BaNa2HfSe3S (Cm)

BaNa2HfSe3S was built from BaAg2HfSe4 (I222) by replacing 25% of the Se by S in an ordered pattern, then replacing Ag by Na.

The geometry is from PBEsol (our DFT code, 420 eV cutoff) under symmetry constraints. Single-point runs followed with the hybrid HSE06 (VASP). Values from the machine-learned potential MACE-MPA-0 and r2SCAN (our DFT code) follow a separate relaxation.

Computing times, on virtual CPUs of a shared AMD EPYC server
Method | k-points | One run
PBEsol (our DFT code) | 4×5×5 | 77 s on 1 CPU
r2SCAN (our DFT code) | 4×5×5 | 58 s on 1 CPU
DD-RSH-CAM (our DFT code) | 3×3×3 | 2.4 min on 1 CPU
HSE06 (VASP) | 3×3×3 | not given
MACE-MPA-0 | n/a | under 1 s on 1 CPU
One run is the wall time to compute the 8-atom cell from scratch, at fixed geometry with those k-points, plus any analysis of its bands, orbitals and charges, which differs between methods. One run of DD-RSH-CAM (our DFT code) leaves out the run for its permittivity. Semilocal runs correct the energies, forces and stresses of HSE06 (VASP) for a coarse k-mesh, and a single run's time leaves them out.

An atom moved by 1.8 Å as the cell relaxed, so its bonds may not be those that it was built with. The cell's proportions changed by 27% as it relaxed. The formation energy's elemental references include the S8 molecule. The HSE06 k-mesh is coarse, which can put its gap about 0.05 eV off.

The crystal is monoclinic (Cm). Its primitive cell in fractional coordinates:
a, b, c = 6.455, 6.015, 6.864 Å; α, β, γ = 111.45°, 113.74°, 98.88°
S 0.1113 0.0113 0.5
Se 0.4892 0.579 0.5
Se 0.837 0.3227 0.9043
Se 0.4325 0.9182 0.0956
Na 0.3339 0.3395 0.9936
Na 0.8402 0.8459 0.0064
Ba 0.9807 0.491 0.5
Hf 0.4752 0.9923 0.5

At 0 K, PBEsol finds no imaginary vibration at the zone centre, though MACE-MPA-0 finds it unstable, with imaginary vibration in a supercell of 64 atoms (down to 27i cm⁻¹).

Property | PBEsol | HSE06 | MACE-MPA-0 | r2SCAN
Band gap (eV) | 2.09 | 3.01 | n/a | 2.65
Formation energy (eV/atom) | −1.436 | n/a | −1.456 | −1.700
Volume per atom (Å³) | 26.55 | n/a | 28.37 | 27.94
Mean static permittivity | 13.1 | n/a | n/a | 11.7
Bulk modulus (GPa) | 28 | n/a | 23 | 24
Harmonic-mean electron mass (m_e) | 0.957 | 0.929 | n/a | 0.959

In PBEsol the gap is indirect; the valence edge is mainly Se p.